Relaxed structures: In2AlF6

Films of In2AlF6 with (010) faces were cut to different thicknesses. Each has the bulk's composition, and bare surfaces. Indices refer to the conventional cell of the ordered crystal (C2/m). The in-plane lattice was held at the bulk's, and all atoms relaxed.

In2AlF6 (C2/m), relaxed in r2SCAN+D4:
{"group": "C2/m", "cell": {"a": 7.844, "b": 7.164, "c": 4.747, "beta": 112.74}, "sites": [["Al", "2a", 0, 0, 0], ["F", "4i", 0.1395, 0, 0.778], ["F", "8j", 0.1523, 0.1719, 0.2515], ["In", "4i", 0.1271, 0.5, 0.339]]}

The (010) surface of In2AlF6 (C2/m), 3.6 Å film, relaxed in r2SCAN:
9
Lattice="7.4465 0.0109 0 -1.0965 4.6351 0 0 0 15.477" pbc="T T F"
F 4.432 1.813 6.512
F 1.918 2.833 6.512
F 2.464 0.683 7.738
In 6.07 1.103 7.738
Al 3.175 2.323 7.738
In 0.28 3.543 7.738
F 3.886 3.963 7.738
F 4.432 1.813 8.965
F 1.918 2.833 8.965

The (010) surface of In2AlF6 (C2/m), 3.6 Å film, relaxed in PBEsol:
9
Lattice="7.4252 -0.0004 0 -1.1005 4.6753 0 0 0 15.477" pbc="T T F"
F 4.414 1.812 6.503
F 1.91 2.863 6.503
F 2.423 0.698 7.738
In 6.053 1.108 7.738
Al 3.162 2.337 7.738
In 0.272 3.566 7.738
F 3.902 3.977 7.738
F 4.414 1.812 8.974
F 1.91 2.863 8.974

The (010) surface of In2AlF6 (C2/m), 3.6 Å film, relaxed in r2SCAN+D4:
9
Lattice="7.4406 0.0058 0 -1.0988 4.6177 0 0 0 15.477" pbc="T T F"
F 4.431 1.808 6.512
F 1.911 2.816 6.512
F 2.469 0.671 7.738
In 6.068 1.098 7.738
Al 3.171 2.312 7.738
In 0.274 3.526 7.738
F 3.872 3.952 7.738
F 4.431 1.808 8.965
F 1.911 2.816 8.965

The (010) surface of In2AlF6 (C2/m), 7.2 Å film, relaxed in r2SCAN:
18
Lattice="7.4465 0.0109 0 -1.0965 4.6351 0 0 0 19.0916" pbc="T T F"
F 4.483 1.808 6.588
F 1.867 2.838 6.588
Al 3.175 2.323 7.69
F 2.499 0.673 7.765
In 6.198 1.023 7.801
In 0.152 3.623 7.801
F 3.851 3.973 7.765
F 4.379 1.847 9.035
F 1.971 2.799 9.035
F 6.242 0.487 10.057
F 0.108 4.159 10.057
In 4.424 1.311 11.291
F 0.676 1.65 11.326
F 5.674 2.996 11.326
In 1.926 3.335 11.291
Al 0 0 11.402
F 6.138 0.526 12.503
F 0.212 4.12 12.503

The (010) surface of In2AlF6 (C2/m), 7.2 Å film, relaxed in PBEsol:
18
Lattice="7.4252 -0.0004 0 -1.1005 4.6753 0 0 0 19.0916" pbc="T T F"
F 4.478 1.813 6.563
F 1.847 2.862 6.563
F 2.47 0.685 7.733
Al 3.162 2.337 7.666
F 3.854 3.99 7.733
In 6.181 1.026 7.8
In 0.144 3.649 7.8
F 4.363 1.848 9.022
F 1.962 2.827 9.022
F 6.225 0.489 10.07
F 0.1 4.186 10.07
In 4.407 1.311 11.291
In 1.918 3.364 11.291
Al 0 0 11.426
F 0.692 1.652 11.359
F 5.633 3.022 11.359
F 6.11 0.524 12.528
F 0.215 4.151 12.528

The (010) surface of In2AlF6 (C2/m), 7.2 Å film, relaxed in r2SCAN+D4:
18
Lattice="7.4406 0.0058 0 -1.0988 4.6177 0 0 0 19.0916" pbc="T T F"
F 4.482 1.804 6.594
F 1.86 2.82 6.594
Al 3.171 2.312 7.695
F 2.504 0.661 7.772
In 6.197 1.016 7.805
In 0.145 3.607 7.805
F 3.837 3.962 7.772
F 4.377 1.843 9.039
F 1.965 2.781 9.039
F 6.235 0.475 10.052
F 0.107 4.148 10.052
In 4.415 1.302 11.287
F 0.667 1.65 11.319
F 5.675 2.973 11.319
In 1.927 3.322 11.287
Al 0 0 11.397
F 6.13 0.514 12.498
F 0.212 4.11 12.498

The (010) surface of In2AlF6 (C2/m), 10.8 Å film, relaxed in r2SCAN:
27
Lattice="7.4465 0.0109 0 -1.0965 4.6351 0 0 0 22.7062" pbc="T T F"
F 4.483 1.812 6.575
F 1.867 2.834 6.575
Al 3.175 2.323 7.682
F 2.502 0.67 7.756
In 6.176 1.036 7.817
In 0.174 3.61 7.817
F 3.848 3.976 7.756
F 4.387 1.855 9.018
F 1.963 2.791 9.018
F 6.214 0.487 10.115
F 0.136 4.159 10.115
Al 0 0 11.353
In 4.329 1.354 11.353
F 0.658 1.664 11.353
F 5.692 2.982 11.353
In 2.021 3.292 11.353
F 6.214 0.487 12.591
F 0.136 4.159 12.591
F 4.387 1.855 13.688
F 1.963 2.791 13.688
In 6.176 1.036 14.89
In 0.174 3.61 14.89
F 2.502 0.67 14.95
Al 3.175 2.323 15.024
F 3.848 3.976 14.95
F 4.483 1.812 16.131
F 1.867 2.834 16.131

The (010) surface of In2AlF6 (C2/m), 10.8 Å film, relaxed in PBEsol:
27
Lattice="7.4252 -0.0004 0 -1.1005 4.6753 0 0 0 22.7062" pbc="T T F"
F 4.477 1.814 6.539
F 1.847 2.861 6.539
Al 3.162 2.337 7.646
F 2.467 0.683 7.705
F 3.858 3.992 7.705
In 6.154 1.042 7.809
In 0.17 3.633 7.809
F 4.362 1.853 8.995
F 1.962 2.822 8.995
F 6.189 0.484 10.11
F 0.136 4.19 10.11
Al 0 0 11.353
In 4.305 1.359 11.353
F 0.668 1.667 11.353
F 5.657 3.008 11.353
In 2.019 3.316 11.353
F 6.189 0.484 12.596
F 0.136 4.19 12.596
F 4.362 1.853 13.711
F 1.962 2.822 13.711
In 6.154 1.042 14.897
In 0.17 3.633 14.897
F 2.467 0.683 15.001
F 3.858 3.992 15.001
Al 3.162 2.337 15.06
F 4.477 1.814 16.167
F 1.847 2.861 16.167

The (010) surface of In2AlF6 (C2/m), 10.8 Å film, relaxed in r2SCAN+D4:
27
Lattice="7.4406 0.0058 0 -1.0988 4.6177 0 0 0 22.7062" pbc="T T F"
F 4.481 1.808 6.591
F 1.861 2.815 6.591
Al 3.171 2.312 7.698
F 2.508 0.658 7.774
In 6.176 1.028 7.828
In 0.166 3.596 7.828
F 3.833 3.966 7.774
F 4.386 1.852 9.033
F 1.956 2.771 9.033
F 6.207 0.474 10.117
F 0.135 4.149 10.117
Al 0 0 11.353
In 4.321 1.344 11.353
F 0.65 1.665 11.353
F 5.692 2.959 11.353
In 2.021 3.28 11.353
F 6.207 0.474 12.59
F 0.135 4.149 12.59
F 4.386 1.852 13.673
F 1.956 2.771 13.673
F 2.508 0.658 14.932
In 6.176 1.028 14.878
In 0.166 3.596 14.878
F 3.833 3.966 14.932
Al 3.171 2.312 15.008
F 4.481 1.808 16.115
F 1.861 2.815 16.115

The (010) surface of In2AlF6 (C2/m), 14.5 Å film, relaxed in r2SCAN:
36
Lattice="7.4465 0.0109 0 -1.0965 4.6351 0 0 0 26.3208" pbc="T T F"
F 4.481 1.808 6.575
F 1.869 2.838 6.575
F 2.493 0.672 7.748
Al 3.175 2.323 7.683
F 3.857 3.974 7.748
In 6.166 1.043 7.825
In 0.184 3.603 7.825
F 4.38 1.849 9.018
F 1.97 2.797 9.018
F 6.217 0.481 10.094
F 0.133 4.165 10.094
Al 0 0 11.341
F 0.653 1.667 11.337
F 5.697 2.979 11.337
In 4.335 1.353 11.373
In 2.015 3.293 11.373
F 6.203 0.481 12.565
F 0.147 4.164 12.565
F 4.418 1.852 13.756
F 1.932 2.794 13.756
In 6.286 0.981 14.947
In 0.064 3.665 14.947
F 2.522 0.656 14.984
Al 3.175 2.323 14.98
F 3.828 3.99 14.984
F 4.405 1.853 16.227
F 1.945 2.793 16.227
F 6.241 0.485 17.303
F 0.109 4.161 17.303
In 4.455 1.291 18.495
In 1.895 3.355 18.495
Al 0 0 18.638
F 0.682 1.651 18.572
F 5.668 2.995 18.572
F 6.141 0.526 19.746
F 0.209 4.12 19.746

The (010) surface of In2AlF6 (C2/m), 14.5 Å film, relaxed in PBEsol:
36
Lattice="7.4252 -0.0004 0 -1.1005 4.6753 0 0 0 26.3208" pbc="T T F"
F 4.475 1.808 6.529
F 1.85 2.867 6.529
Al 3.162 2.337 7.637
F 2.455 0.686 7.687
F 3.87 3.989 7.687
In 6.144 1.05 7.809
In 0.181 3.625 7.809
F 4.355 1.846 8.986
F 1.97 2.829 8.986
F 6.19 0.478 10.078
F 0.135 4.196 10.078
Al 0 0 11.33
F 0.663 1.67 11.321
F 5.662 3.005 11.321
In 4.316 1.357 11.366
In 2.009 3.318 11.366
F 6.182 0.479 12.56
F 0.142 4.196 12.56
F 4.405 1.859 13.76
F 1.919 2.816 13.76
F 2.5 0.667 15
In 6.272 0.98 14.954
Al 3.162 2.337 14.991
In 0.053 3.694 14.954
F 3.825 4.007 15
F 4.398 1.859 16.243
F 1.927 2.816 16.243
F 6.233 0.491 17.335
F 0.092 4.183 17.335
In 4.443 1.287 18.512
In 1.881 3.388 18.512
F 0.708 1.651 18.634
F 5.617 3.024 18.634
Al 0 0 18.683
F 6.113 0.529 19.791
F 0.212 4.146 19.791

The (010) surface of In2AlF6 (C2/m), 14.5 Å film, relaxed in r2SCAN+D4:
36
Lattice="7.4406 0.0058 0 -1.0988 4.6177 0 0 0 26.3208" pbc="T T F"
F 4.48 1.806 6.602
F 1.862 2.818 6.602
Al 3.171 2.312 7.71
F 2.503 0.659 7.779
In 6.169 1.033 7.845
In 0.173 3.59 7.845
F 3.839 3.965 7.779
F 4.381 1.848 9.045
F 1.961 2.775 9.045
F 6.209 0.468 10.107
F 0.133 4.156 10.107
Al 0 0 11.353
In 4.328 1.343 11.379
F 0.643 1.668 11.35
F 5.699 2.955 11.35
In 2.014 3.28 11.379
F 6.194 0.467 12.575
F 0.148 4.157 12.575
F 4.417 1.851 13.746
F 1.924 2.773 13.746
In 6.284 0.975 14.942
In 0.058 3.649 14.942
F 2.528 0.643 14.97
Al 3.171 2.312 14.967
F 3.814 3.98 14.97
F 4.403 1.85 16.213
F 1.939 2.774 16.213
F 6.231 0.469 17.276
F 0.111 4.154 17.276
In 4.442 1.285 18.475
F 0.668 1.653 18.542
F 5.674 2.971 18.542
In 1.9 3.339 18.475
Al 0 0 18.611
F 6.131 0.512 19.719
F 0.21 4.112 19.719
